Relaxed structures: K4ZnAs2

In K4ZnAs2, one Zn atom in 4 was replaced by Al, Cd or Au. All runs used one cell of 28 atoms, in which the atoms and the lattice relaxed.

Al substituting for Zn in K4ZnAs2 (R-3m), 1 in 4, spin-polarized, relaxed in PBEsol (GPAW):
{"group": "R-3m", "cell": {"a": 11.443, "c": 26.771}, "sites": [["Al", "3a", 0, 0, 0], ["As", "6c", 0, 0, 0.0863], ["As", "18h", 0.0002, 0.5001, 0.0858], ["K", "6c", 0, 0, 0.2102], ["K", "6c", 0, 0, 0.3842], ["K", "18h", 0.0035, 0.5017, 0.2088], ["K", "18h", 0.0057, 0.5029, 0.3859], ["Zn", "9e", 0, 0.5, 0]]}

Cd substituting for Zn in K4ZnAs2 (R-3m), 1 in 4, relaxed in PBEsol (GPAW):
{"group": "R-3m", "cell": {"a": 11.387, "c": 26.909}, "sites": [["As", "6c", 0, 0, 0.0913], ["As", "18h", 0.0008, 0.5004, 0.0853], ["Cd", "3a", 0, 0, 0], ["K", "6c", 0, 0, 0.2108], ["K", "6c", 0, 0, 0.3834], ["K", "18h", 0.0013, 0.5007, 0.2079], ["K", "18h", 0.0015, 0.5008, 0.3867], ["Zn", "9e", 0, 0.5, 0]]}

Au substituting for Zn in K4ZnAs2 (R-3m), 1 in 4, spin-polarized, relaxed in PBEsol (GPAW):
{"group": "R-3m", "cell": {"a": 11.307, "c": 26.956}, "sites": [["As", "6c", 0, 0, 0.0902], ["As", "18h", 0.0008, 0.5004, 0.0849], ["Au", "3a", 0, 0, 0], ["K", "6c", 0, 0, 0.2116], ["K", "6c", 0, 0, 0.3826], ["K", "18h", 0.0008, 0.5004, 0.2072], ["K", "18h", 0.0058, 0.5029, 0.6177], ["Zn", "9e", 0, 0.5, 0]]}

Au substituting for Zn in K4ZnAs2 (R-3m), 1 in 4, spin-polarized, relaxed in r2SCAN (VASP):
{"group": "R-3m", "cell": {"a": 11.419, "c": 27.123}, "sites": [["As", "6c", 0, 0, 0.0894], ["As", "18h", 0.0008, 0.5004, 0.0843], ["Au", "3a", 0, 0, 0], ["K", "6c", 0, 0, 0.2114], ["K", "6c", 0, 0, 0.3819], ["K", "18h", 0.0012, 0.5006, 0.207], ["K", "18h", 0.0057, 0.5029, 0.6183], ["Zn", "9e", 0, 0.5, 0]]}
